Relaxed structures: Mo2Se3Te

One point defect at a time was put into Mo2Se3Te: Mo vacancy (next to 6 Se); Te vacancy. The perfect cell has 24 atoms. Its lattice was held, and the atoms relaxed.

Mo2Se3Te (R3m), relaxed in r2SCAN+rVV10 (VASP):
{"group": "R3m", "cell": {"a": 3.369, "c": 40.046}, "sites": [["Mo", "3a", 0, 0, 0.1625], ["Mo", "3a", 0, 0, 0.6685], ["Se", "3a", 0, 0, 0.2943], ["Se", "3a", 0, 0, 0.3762], ["Se", "3a", 0, 0, 0.7887], ["Te", "3a", 0, 0, 0.8761]]}

Mo2Se3Te (R3m), relaxed in rev-vdW-DF2 (VASP):
{"group": "R3m", "cell": {"a": 3.364, "c": 39.688}, "sites": [["Mo", "3a", 0, 0, 0.1626], ["Mo", "3a", 0, 0, 0.6684], ["Se", "3a", 0, 0, 0.2934], ["Se", "3a", 0, 0, 0.3769], ["Se", "3a", 0, 0, 0.788], ["Te", "3a", 0, 0, 0.8771]]}

A neutral Mo vacancy (next to 6 Se) in Mo2Se3Te (R3m), 24-atom cell, spin-polarized, relaxed in r2SCAN+rVV10 (VASP):
{"group": "R3m", "cell": {"a": 6.738, "c": 40.046}, "sites": [["Mo", "3a", 0, 0, 0.8376], ["Mo", "9b", 0, 0.5, 0.8376], ["Mo", "9b", 0.1709, 0.3419, 0.6645], ["Se", "3a", 0, 0, 0.2114], ["Se", "3a", 0, 0, 0.6242], ["Se", "3a", 0, 0, 0.7047], ["Se", "9b", 0.0012, 0.5006, 0.6243], ["Se", "9b", 0.0053, 0.5026, 0.7055], ["Se", "9b", 0.1669, 0.3338, 0.5447], ["Te", "3a", 0, 0, 0.1239], ["Te", "9b", 0, 0.5, 0.1239]]}

A neutral Mo vacancy (next to 6 Se) in Mo2Se3Te (R3m), 24-atom cell, spin-polarized, relaxed in rev-vdW-DF2 (VASP):
{"group": "R3m", "cell": {"a": 6.728, "c": 39.688}, "sites": [["Mo", "3a", 0, 0, 0.3375], ["Mo", "9b", 0.0004, 0.5002, 0.3374], ["Mo", "9b", 0.1683, 0.3367, 0.165], ["Se", "3a", 0, 0, 0.1236], ["Se", "3a", 0, 0, 0.2065], ["Se", "3a", 0, 0, 0.712], ["Se", "9b", 0.0001, 0.5, 0.712], ["Se", "9b", 0.0016, 0.5008, 0.1237], ["Se", "9b", 0.168, 0.3359, 0.5392], ["Te", "3a", 0, 0, 0.6227], ["Te", "9b", 0.1667, 0.3335, 0.9562]]}

A neutral Te vacancy in Mo2Se3Te (R3m), 24-atom cell, relaxed in r2SCAN+rVV10 (VASP):
{"group": "R3m", "cell": {"a": 6.738, "c": 40.046}, "sites": [["Mo", "3a", 0, 0, 0.3371], ["Mo", "3a", 0, 0, 0.8321], ["Mo", "9b", 0, 0.5, 0.8319], ["Mo", "9b", 0.0164, 0.5082, 0.3371], ["Se", "3a", 0, 0, 0.1242], ["Se", "3a", 0, 0, 0.2061], ["Se", "3a", 0, 0, 0.7124], ["Se", "9b", 0.0014, 0.5007, 0.2062], ["Se", "9b", 0.0072, 0.5036, 0.7102], ["Se", "9b", 0.1669, 0.3337, 0.4576], ["Te", "9b", 0.1671, 0.3343, 0.9569]]}

A neutral Te vacancy in Mo2Se3Te (R3m), 24-atom cell, relaxed in rev-vdW-DF2 (VASP):
{"group": "R3m", "cell": {"a": 6.728, "c": 39.688}, "sites": [["Mo", "3a", 0, 0, 0.3322], ["Mo", "3a", 0, 0, 0.8371], ["Mo", "9b", 0.0001, 0.5, 0.3318], ["Mo", "9b", 0.0172, 0.5086, 0.8371], ["Se", "3a", 0, 0, 0.2134], ["Se", "3a", 0, 0, 0.6234], ["Se", "3a", 0, 0, 0.7068], ["Se", "9b", 0.0018, 0.5009, 0.707], ["Se", "9b", 0.0071, 0.5035, 0.2109], ["Se", "9b", 0.1669, 0.3338, 0.9568], ["Te", "9b", 0.167, 0.334, 0.4561]]}
